Relaxed structures: ZnSe

A uniaxial stress strained ZnSe along [11-20]. Positive strain is tensile. The atoms and the rest of the lattice relaxed, so that the only stress is the imposed one.

ZnSe (P63mc), relaxed in SOGGA11 (VASP):
{"group": "P6_3mc", "cell": {"a": 4.121, "c": 6.561}, "sites": [["Se", "2b", "1/3", "2/3", 0.3831], ["Zn", "2b", "1/3", "2/3", 0.0019]]}

ZnSe (P63mc), relaxed in LDA (CP2K):
{"group": "P6_3mc", "cell": {"a": 3.943, "c": 6.485}, "sites": [["Se", "2b", "1/3", "2/3", 0.3794], ["Zn", "2b", "1/3", "2/3", 0.0056]]}

ZnSe (P63mc), -3% uniaxial strain along [11-20], relaxed in HSE06 (our DFT code):
{"group": "Cmc2_1", "cell": {"a": 3.905, "b": 7.055, "c": 6.639}, "sites": [["Se", "4a", 0, 0.3389, 0.1216], ["Zn", "4a", 0, 0.3329, 0.4934]]}

ZnSe (P63mc), -3% uniaxial strain along [11-20], relaxed in PBEsol (our DFT code):
{"group": "Cmc2_1", "cell": {"a": 3.857, "b": 6.97, "c": 6.567}, "sites": [["Se", "4a", 0, 0.3392, 0.1219], ["Zn", "4a", 0, 0.3329, 0.4931]]}

ZnSe (P63mc), -3% uniaxial strain along [11-20], relaxed in r2SCAN (our DFT code):
{"group": "Cmc2_1", "cell": {"a": 3.879, "b": 7.009, "c": 6.604}, "sites": [["Se", "4a", 0, 0.3391, 0.1218], ["Zn", "4a", 0, 0.3329, 0.4932]]}

ZnSe (P63mc), -3% uniaxial strain along [11-20], relaxed in SOGGA11 (VASP):
{"group": "Cmc2_1", "cell": {"a": 3.996, "b": 7.212, "c": 6.6}, "sites": [["Se", "4a", 0, 0.3385, 0.1184], ["Zn", "4a", 0, 0.3333, 0.4966]]}

ZnSe (P63mc), -3% uniaxial strain along [11-20], relaxed in LDA (CP2K):
{"group": "Cmc2_1", "cell": {"a": 3.824, "b": 6.912, "c": 6.519}, "sites": [["Se", "4a", 0, 0.3392, 0.122], ["Zn", "4a", 0, 0.333, 0.493]]}

ZnSe (P63mc), -1.5% uniaxial strain along [11-20], relaxed in HSE06 (our DFT code):
{"group": "Cmc2_1", "cell": {"a": 3.966, "b": 7.015, "c": 6.622}, "sites": [["Se", "4a", 0, 0.3362, 0.1209], ["Zn", "4a", 0, 0.333, 0.4941]]}

ZnSe (P63mc), -1.5% uniaxial strain along [11-20], relaxed in PBEsol (our DFT code):
{"group": "Cmc2_1", "cell": {"a": 3.917, "b": 6.929, "c": 6.55}, "sites": [["Se", "4a", 0, 0.3364, 0.1212], ["Zn", "4a", 0, 0.333, 0.4938]]}

ZnSe (P63mc), -1.5% uniaxial strain along [11-20], relaxed in r2SCAN (our DFT code):
{"group": "Cmc2_1", "cell": {"a": 3.939, "b": 6.968, "c": 6.588}, "sites": [["Se", "4a", 0, 0.3363, 0.1211], ["Zn", "4a", 0, 0.333, 0.4939]]}

ZnSe (P63mc), -1.5% uniaxial strain along [11-20], relaxed in SOGGA11 (VASP):
{"group": "Cmc2_1", "cell": {"a": 4.058, "b": 7.176, "c": 6.58}, "sites": [["Se", "4a", 0, 0.3355, 0.1176], ["Zn", "4a", 0, 0.3338, 0.4974]]}

ZnSe (P63mc), -1.5% uniaxial strain along [11-20], relaxed in LDA (CP2K):
{"group": "Cmc2_1", "cell": {"a": 3.884, "b": 6.871, "c": 6.502}, "sites": [["Se", "4a", 0, 0.3364, 0.1213], ["Zn", "4a", 0, 0.333, 0.4937]]}

ZnSe (P63mc), +1.5% uniaxial strain along [11-20], relaxed in HSE06 (our DFT code):
{"group": "Cmc2_1", "cell": {"a": 4.087, "b": 6.933, "c": 6.587}, "sites": [["Se", "4a", 0, 0.3303, 0.6197], ["Zn", "4a", 0, 0.3338, 0.9953]]}

ZnSe (P63mc), +1.5% uniaxial strain along [11-20], relaxed in PBEsol (our DFT code):
{"group": "Cmc2_1", "cell": {"a": 4.036, "b": 6.845, "c": 6.515}, "sites": [["Se", "4a", 0, 0.3301, 0.6199], ["Zn", "4a", 0, 0.3339, 0.9951]]}

ZnSe (P63mc), +1.5% uniaxial strain along [11-20], relaxed in r2SCAN (our DFT code):
{"group": "Cmc2_1", "cell": {"a": 4.059, "b": 6.885, "c": 6.554}, "sites": [["Se", "4a", 0, 0.3302, 0.6199], ["Zn", "4a", 0, 0.3339, 0.9951]]}

ZnSe (P63mc), +1.5% uniaxial strain along [11-20], relaxed in SOGGA11 (VASP):
{"group": "Cmc2_1", "cell": {"a": 4.182, "b": 7.096, "c": 6.54}, "sites": [["Se", "4a", 0, 0.3313, 0.6162], ["Zn", "4a", 0, 0.3327, 0.9988]]}

ZnSe (P63mc), +1.5% uniaxial strain along [11-20], relaxed in LDA (CP2K):
{"group": "Cmc2_1", "cell": {"a": 4.002, "b": 6.786, "c": 6.468}, "sites": [["Se", "4a", 0, 0.3301, 0.62], ["Zn", "4a", 0, 0.3339, 0.995]]}

ZnSe (P63mc), +3% uniaxial strain along [11-20], relaxed in HSE06 (our DFT code):
{"group": "Cmc2_1", "cell": {"a": 4.147, "b": 6.89, "c": 6.568}, "sites": [["Se", "4a", 0, 0.3271, 0.6192], ["Zn", "4a", 0, 0.3346, 0.9958]]}

ZnSe (P63mc), +3% uniaxial strain along [11-20], relaxed in PBEsol (our DFT code):
{"group": "Cmc2_1", "cell": {"a": 4.096, "b": 6.801, "c": 6.496}, "sites": [["Se", "4a", 0, 0.3266, 0.6193], ["Zn", "4a", 0, 0.3348, 0.9957]]}

ZnSe (P63mc), +3% uniaxial strain along [11-20], relaxed in r2SCAN (our DFT code):
{"group": "Cmc2_1", "cell": {"a": 4.119, "b": 6.842, "c": 6.536}, "sites": [["Se", "4a", 0, 0.3269, 0.6194], ["Zn", "4a", 0, 0.3346, 0.9956]]}

ZnSe (P63mc), +3% uniaxial strain along [11-20], relaxed in SOGGA11 (VASP):
{"group": "Cmc2_1", "cell": {"a": 4.244, "b": 7.055, "c": 6.516}, "sites": [["Se", "4a", 0, 0.3288, 0.6155], ["Zn", "4a", 0, 0.3326, 0.9995]]}

ZnSe (P63mc), +3% uniaxial strain along [11-20], relaxed in LDA (CP2K):
{"group": "Cmc2_1", "cell": {"a": 4.061, "b": 6.743, "c": 6.45}, "sites": [["Se", "4a", 0, 0.3266, 0.6194], ["Zn", "4a", 0, 0.3347, 0.9956]]}

ZnSe (P63mc), +3% uniaxial strain along [11-20], other dimensions held, relaxed in HSE06 (our DFT code):
{"group": "Cmc2_1", "cell": {"a": 4.147, "b": 6.974, "c": 6.605}, "sites": [["Se", "4a", 0, 0.3292, 0.6191], ["Zn", "4a", 0, 0.3342, 0.9959]]}

ZnSe (P63mc), +3% uniaxial strain along [11-20], other dimensions held, relaxed in PBEsol (our DFT code):
{"group": "Cmc2_1", "cell": {"a": 4.096, "b": 6.887, "c": 6.533}, "sites": [["Se", "4a", 0, 0.3289, 0.6192], ["Zn", "4a", 0, 0.3342, 0.9958]]}

ZnSe (P63mc), +3% uniaxial strain along [11-20], other dimensions held, relaxed in r2SCAN (our DFT code):
{"group": "Cmc2_1", "cell": {"a": 4.119, "b": 6.927, "c": 6.571}, "sites": [["Se", "4a", 0, 0.329, 0.6193], ["Zn", "4a", 0, 0.3342, 0.9957]]}

ZnSe (P63mc), +3% uniaxial strain along [11-20], other dimensions held, relaxed in SOGGA11 (VASP):
{"group": "Cmc2_1", "cell": {"a": 4.244, "b": 7.136, "c": 6.559}, "sites": [["Se", "4a", 0, 0.3303, 0.6158], ["Zn", "4a", 0, 0.3326, 0.9992]]}

ZnSe (P63mc), +3% uniaxial strain along [11-20], other dimensions held, relaxed in LDA (CP2K):
{"group": "Cmc2_1", "cell": {"a": 4.061, "b": 6.829, "c": 6.485}, "sites": [["Se", "4a", 0, 0.3289, 0.6194], ["Zn", "4a", 0, 0.3342, 0.9956]]}
